Monoclinic TiZn2Al5 from first principles

The starting structure is a calculated one from the Alexandria database (agm002252032).

How was it computed?
We optimised the atoms and lattice with plane-wave r2SCAN in our DFT code, keeping the symmetry. For comparison we relaxed it with the hybrid HSE06 (our DFT code), PBEsol (our DFT code) and the hybrid HSEsol (our DFT code).

Computing times, on virtual CPUs of a shared Intel Xeon server
Method | k-points | One run
r2SCAN (our DFT code) | 10×10×10 | 4.1 min on 2 CPUs
r2SCAN (VASP) | 10×10×10 | not given
PBEsol (our DFT code) | 10×10×10 | 2.7 min on 1 CPU
r2SCAN (our DFT code, second run) | 10×10×10 | 2.9 min on 1 CPU
HSE06 (our DFT code) | 8×8×8 | 2.3 min on 6 CPUs
HSEsol (our DFT code) | 8×8×8 | 2.5 min on 6 CPUs
PBEsol+DMFT (w2dynamics) | 10×10×10 | not given
One run is the wall time to compute the 8-atom cell from scratch, at fixed geometry with those k-points, plus any analysis of its bands, orbitals and charges, which differs between methods. DMFT's k-points and times are for primitive cells, which can have fewer atoms, and one run covers its bands and all the iterations of its loop.

HSE06 tends to make a metal's bands too wide and its moments too large, so a GGA is often nearer to measurement. HSEsol tends to make a metal's bands too wide and its moments too large, so a GGA is often nearer to measurement. HSEsol is HSE06's screened hybrid on PBEsol in place of PBE. The density of states is a broadened average over interpolated bands, and can be 20% or more from the value at the Fermi level itself. The k-mesh alone can make changes of about 3% in the density of states, so its trend here is hardly resolved.

Where are the atoms?
{"space_group": "C2/m (No. 12)", "abc_angstrom": [16.928, 3.866, 3.895], "angles": [90, 96.32, 90], "sites": [["Al", "2d", 0, 0.5, 0.5], ["Al", "4i", 0.1226, 0, 0.5654], ["Al", "4i", 0.6218, 0, 0.0671], ["Ti", "2a", 0, 0, 0], ["Zn", "4i", 0.2603, 0, 0.2899]]}

What does the calculation predict?
Property | r2SCAN | HSE06 | PBEsol | HSEsol
Formation energy (eV/atom) | −0.164 | −0.166 | −0.157 | n/a
Volume per atom (Å³) | 15.84 | 16.11 | 15.69 | 15.72
Density of states at E_F (states/eV per atom) | 0.31 | 0.24 | 0.34 | 0.24
Highest phonon at Γ (cm⁻¹) | n/a | n/a | 347 | n/a

It has no band gap in r2SCAN. It has none in HSE06 or HSEsol either. Dynamical mean-field theory (PBEsol+DMFT in w2dynamics; U = 3.7 eV and J = 0.57 eV on Ti d) describes the paramagnet at 600 K. Such results depend on U and J. The paramagnet is a Fermi liquid. It has a mass enhancement of 1.1 and no large unscreened d moment.

What is known of its stability?
At 0 K, PBEsol finds no imaginary vibration at the zone centre. The machine-learned potential MACE-MPA-0 relaxes the crystal into a higher symmetry, or very nearly so.